Relaxed structures: In3Ga3As4Sb2

In In3Ga3As4Sb2, every As atom was replaced by N or P. Each began in the structure of In3Ga3As4Sb2, and the atoms and the lattice relaxed within its symmetry.

In3Ga3As4Sb2 (P3m1), relaxed in N12 (VASP):
{"group": "P3m1", "cell": {"a": 4.258, "c": 20.944}, "sites": [["As", "1b", "1/3", "2/3", 0.1145], ["As", "1b", "1/3", "2/3", 0.6422], ["As", "1c", "2/3", "1/3", 0.2827], ["As", "1c", "2/3", "1/3", 0.7938], ["Ga", "1a", 0, 0, 0.8276], ["Ga", "1b", "1/3", "2/3", 0.9978], ["Ga", "1c", "2/3", "1/3", 0.6766], ["In", "1a", 0, 0, 0.3258], ["In", "1b", "1/3", "2/3", 0.5174], ["In", "1c", "2/3", "1/3", 0.1571], ["Sb", "1a", 0, 0, 0.4601], ["Sb", "1a", 0, 0, 0.9544]]}

In3Ga3N4Sb2 (P3m1), unstable to distortion according to a learned potential, relaxed in r2SCAN (our DFT code):
{"group": "P3m1", "cell": {"a": 3.295, "c": 23.888}, "sites": [["Ga", "1a", 0, 0, 0.7996], ["Ga", "1b", "1/3", "2/3", 0.0525], ["Ga", "1c", "2/3", "1/3", 0.6914], ["In", "1a", 0, 0, 0.2981], ["In", "1b", "1/3", "2/3", 0.5737], ["In", "1c", "2/3", "1/3", 0.1707], ["N", "1b", "1/3", "2/3", 0.1331], ["N", "1b", "1/3", "2/3", 0.6673], ["N", "1c", "2/3", "1/3", 0.2591], ["N", "1c", "2/3", "1/3", 0.7737], ["Sb", "1a", 0, 0, 0.4171], ["Sb", "1a", 0, 0, 0.9136]]}

In3Ga3N4Sb2 (P3m1), unstable to distortion according to a learned potential, relaxed in PBEsol (our DFT code):
{"group": "P3m1", "cell": {"a": 3.287, "c": 23.038}, "sites": [["Ga", "1a", 0, 0, 0.8002], ["Ga", "1b", "1/3", "2/3", 0.0477], ["Ga", "1c", "2/3", "1/3", 0.6879], ["In", "1a", 0, 0, 0.3025], ["In", "1b", "1/3", "2/3", 0.5659], ["In", "1c", "2/3", "1/3", 0.1706], ["N", "1b", "1/3", "2/3", 0.1316], ["N", "1b", "1/3", "2/3", 0.6632], ["N", "1c", "2/3", "1/3", 0.2622], ["N", "1c", "2/3", "1/3", 0.7735], ["Sb", "1a", 0, 0, 0.4261], ["Sb", "1a", 0, 0, 0.9187]]}

In3Ga3P4Sb2 (P3m1), relaxed in r2SCAN (our DFT code):
{"group": "P3m1", "cell": {"a": 4.17, "c": 20.591}, "sites": [["Ga", "1a", 0, 0, 0.8251], ["Ga", "1b", "1/3", "2/3", 0.0006], ["Ga", "1c", "2/3", "1/3", 0.6775], ["In", "1a", 0, 0, 0.3226], ["In", "1b", "1/3", "2/3", 0.5215], ["In", "1c", "2/3", "1/3", 0.1564], ["P", "1b", "1/3", "2/3", 0.115], ["P", "1b", "1/3", "2/3", 0.6445], ["P", "1c", "2/3", "1/3", 0.2809], ["P", "1c", "2/3", "1/3", 0.7925], ["Sb", "1a", 0, 0, 0.4594], ["Sb", "1a", 0, 0, 0.954]]}

In3Ga3P4Sb2 (P3m1), relaxed in PBEsol (our DFT code):
{"group": "P3m1", "cell": {"a": 4.151, "c": 20.507}, "sites": [["Ga", "1a", 0, 0, 0.8248], ["Ga", "1b", "1/3", "2/3", 0.0007], ["Ga", "1c", "2/3", "1/3", 0.6772], ["In", "1a", 0, 0, 0.3226], ["In", "1b", "1/3", "2/3", 0.5217], ["In", "1c", "2/3", "1/3", 0.1566], ["P", "1b", "1/3", "2/3", 0.1153], ["P", "1b", "1/3", "2/3", 0.6446], ["P", "1c", "2/3", "1/3", 0.281], ["P", "1c", "2/3", "1/3", 0.7925], ["Sb", "1a", 0, 0, 0.4593], ["Sb", "1a", 0, 0, 0.9537]]}

In3Ga3P4Sb2 (P3m1), relaxed in N12 (VASP):
{"group": "P3m1", "cell": {"a": 4.135, "c": 20.45}, "sites": [["Ga", "1a", 0, 0, 0.8249], ["Ga", "1b", "1/3", "2/3", 0.0017], ["Ga", "1c", "2/3", "1/3", 0.6772], ["In", "1a", 0, 0, 0.3217], ["In", "1b", "1/3", "2/3", 0.5214], ["In", "1c", "2/3", "1/3", 0.1567], ["P", "1b", "1/3", "2/3", 0.116], ["P", "1b", "1/3", "2/3", 0.6441], ["P", "1c", "2/3", "1/3", 0.2806], ["P", "1c", "2/3", "1/3", 0.7925], ["Sb", "1a", 0, 0, 0.4588], ["Sb", "1a", 0, 0, 0.9542]]}

In3Ga3P4Sb2 (P3m1), held on the lattice of In3Ga3As4Sb2, relaxed in r2SCAN (our DFT code):
{"group": "P3m1", "cell": {"a": 4.274, "c": 21.031}, "sites": [["Ga", "1a", 0, 0, 0.8256], ["Ga", "1b", "1/3", "2/3", 0.0009], ["Ga", "1c", "2/3", "1/3", 0.6774], ["In", "1a", 0, 0, 0.3224], ["In", "1b", "1/3", "2/3", 0.5205], ["In", "1c", "2/3", "1/3", 0.1564], ["P", "1b", "1/3", "2/3", 0.1153], ["P", "1b", "1/3", "2/3", 0.6434], ["P", "1c", "2/3", "1/3", 0.2809], ["P", "1c", "2/3", "1/3", 0.7921], ["Sb", "1a", 0, 0, 0.4602], ["Sb", "1a", 0, 0, 0.9549]]}

In3Ga3P4Sb2 (P3m1), held on the lattice of In3Ga3As4Sb2, relaxed in PBEsol (our DFT code):
{"group": "P3m1", "cell": {"a": 4.259, "c": 20.953}, "sites": [["Ga", "1a", 0, 0, 0.8253], ["Ga", "1b", "1/3", "2/3", 0.001], ["Ga", "1c", "2/3", "1/3", 0.6771], ["In", "1a", 0, 0, 0.3224], ["In", "1b", "1/3", "2/3", 0.5206], ["In", "1c", "2/3", "1/3", 0.1566], ["P", "1b", "1/3", "2/3", 0.1155], ["P", "1b", "1/3", "2/3", 0.6435], ["P", "1c", "2/3", "1/3", 0.2811], ["P", "1c", "2/3", "1/3", 0.7921], ["Sb", "1a", 0, 0, 0.46], ["Sb", "1a", 0, 0, 0.9548]]}

In3Ga3P4Sb2 (P3m1), held on the lattice of In3Ga3As4Sb2, relaxed in N12 (VASP):
{"group": "P3m1", "cell": {"a": 4.258, "c": 20.944}, "sites": [["Ga", "1a", 0, 0, 0.8254], ["Ga", "1b", "1/3", "2/3", 0.0021], ["Ga", "1c", "2/3", "1/3", 0.6773], ["In", "1a", 0, 0, 0.3213], ["In", "1b", "1/3", "2/3", 0.5203], ["In", "1c", "2/3", "1/3", 0.1567], ["P", "1b", "1/3", "2/3", 0.1163], ["P", "1b", "1/3", "2/3", 0.6429], ["P", "1c", "2/3", "1/3", 0.2806], ["P", "1c", "2/3", "1/3", 0.792], ["Sb", "1a", 0, 0, 0.4598], ["Sb", "1a", 0, 0, 0.9554]]}
